Relaxed structures: Sn2MnTe4

Films of Sn2MnTe4 with (100) faces were cut to different thicknesses. Each has the bulk's composition, and bare surfaces. Indices refer to the conventional cell of the ordered crystal (C2/m). The in-plane lattice was held at the bulk's, and all atoms relaxed.

The (100) surface of Sn2MnTe4 (C2/m), 6.8 Å film, spin-polarized, relaxed in PBEsol:
7
Lattice="4.0663 0 0 0 7.3473 0 0 0 19.2943" pbc="T T F"
Sn 0 7.197 6.885
Te 0 2.58 8.031
Te 2.033 5.944 8.517
Mn 2.033 3.295 9.647
Te 2.033 0.645 10.778
Te 0 4.01 11.263
Sn 0 6.74 12.409

The (100) surface of Sn2MnTe4 (C2/m), 13.5 Å film, spin-polarized, relaxed in PBEsol:
14
Lattice="4.0663 0 0 0 7.3473 0 0 0 26.0606" pbc="T T F"
Sn 0 7.165 6.979
Te 0 2.607 7.934
Te 2.033 6.082 8.693
Mn 2.033 3.358 9.49
Te 2.033 0.993 11.117
Te 0 4.234 11.102
Sn 0 6.907 12.711
Sn 2.033 2.977 13.349
Te 0 1.544 14.943
Te 2.033 5.651 14.958
Mn 0 6.526 16.571
Te 0 3.803 17.368
Te 2.033 7.278 18.127
Sn 2.033 2.719 19.082

The (100) surface of Sn2MnTe4 (C2/m), 20.3 Å film, spin-polarized, relaxed in PBEsol:
21
Lattice="4.0663 0 0 0 7.3473 0 0 0 32.8268" pbc="T T F"
Sn 0 7.148 6.975
Te 0 2.586 7.973
Te 2.033 6.02 8.659
Mn 2.033 3.346 9.532
Te 2.033 1.01 11.067
Te 0 4.295 11.103
Sn 0 6.998 12.756
Sn 2.033 2.987 13.319
Te 2.033 5.653 14.882
Te 0 1.718 15.021
Mn 0 6.59 16.413
Te 0 4.115 17.806
Te 2.033 0.179 17.945
Sn 2.033 2.845 19.508
Sn 0 6.181 20.071
Te 0 1.537 21.723
Te 2.033 4.822 21.759
Mn 2.033 2.486 23.295
Te 2.033 7.16 24.168
Te 0 3.246 24.854
Sn 0 6.031 25.852
